Relaxed structures: PbSnBr2I2

One point defect at a time was put into PbSnBr2I2: I vacancy (next to 3 Sn); Br-on-I antisite (next to 3 Sn). The perfect cell has 24 atoms. Its lattice was held, and the atoms relaxed.

PbSnBr2I2 (R3m), relaxed in PBE+D3(BJ) (Quantum ESPRESSO):
{"group": "R3m", "cell": {"a": 4.44, "c": 39.848}, "sites": [["Br", "3a", 0, 0, 0.7091], ["Br", "3a", 0, 0, 0.8776], ["I", "3a", 0, 0, 0.12], ["I", "3a", 0, 0, 0.2884], ["Pb", "3a", 0, 0, 0.5024], ["Sn", "3a", 0, 0, 0.0025]]}

A neutral I vacancy (next to 3 Sn) in PbSnBr2I2 (R3m), 24-atom cell, spin-polarized, relaxed in PBE+D3(BJ) (Quantum ESPRESSO):
{"group": "R3m", "cell": {"a": 8.881, "c": 39.848}, "sites": [["Br", "3a", 0, 0, 0.6227], ["Br", "3a", 0, 0, 0.8001], ["Br", "9b", 0.0135, 0.5067, 0.7899], ["Br", "9b", 0.1681, 0.3363, 0.9543], ["I", "3a", 0, 0, 0.38], ["I", "9b", 0.0125, 0.5063, 0.211], ["I", "9b", 0.1673, 0.3346, 0.7123], ["Pb", "3a", 0, 0, 0.9959], ["Pb", "9b", 0.001, 0.5005, 0.9969], ["Sn", "3a", 0, 0, 0.4967], ["Sn", "9b", 0.1807, 0.3614, 0.8334]]}

A neutral Br-on-I antisite (next to 3 Sn) in PbSnBr2I2 (R3m), 24-atom cell, relaxed in PBE+D3(BJ) (Quantum ESPRESSO):
{"group": "R3m", "cell": {"a": 8.881, "c": 39.848}, "sites": [["Br", "3a", 0, 0, 0.2064], ["Br", "3a", 0, 0, 0.6228], ["Br", "3a", 0, 0, 0.7925], ["Br", "9b", 0.003, 0.5015, 0.7913], ["Br", "9b", 0.1682, 0.3363, 0.9552], ["I", "3a", 0, 0, 0.3803], ["I", "9b", 0.004, 0.502, 0.2123], ["I", "9b", 0.1677, 0.3354, 0.713], ["Pb", "3a", 0, 0, 0.9965], ["Pb", "9b", 0.0008, 0.5004, 0.9975], ["Sn", "3a", 0, 0, 0.4977], ["Sn", "9b", 0.1683, 0.3366, 0.832]]}
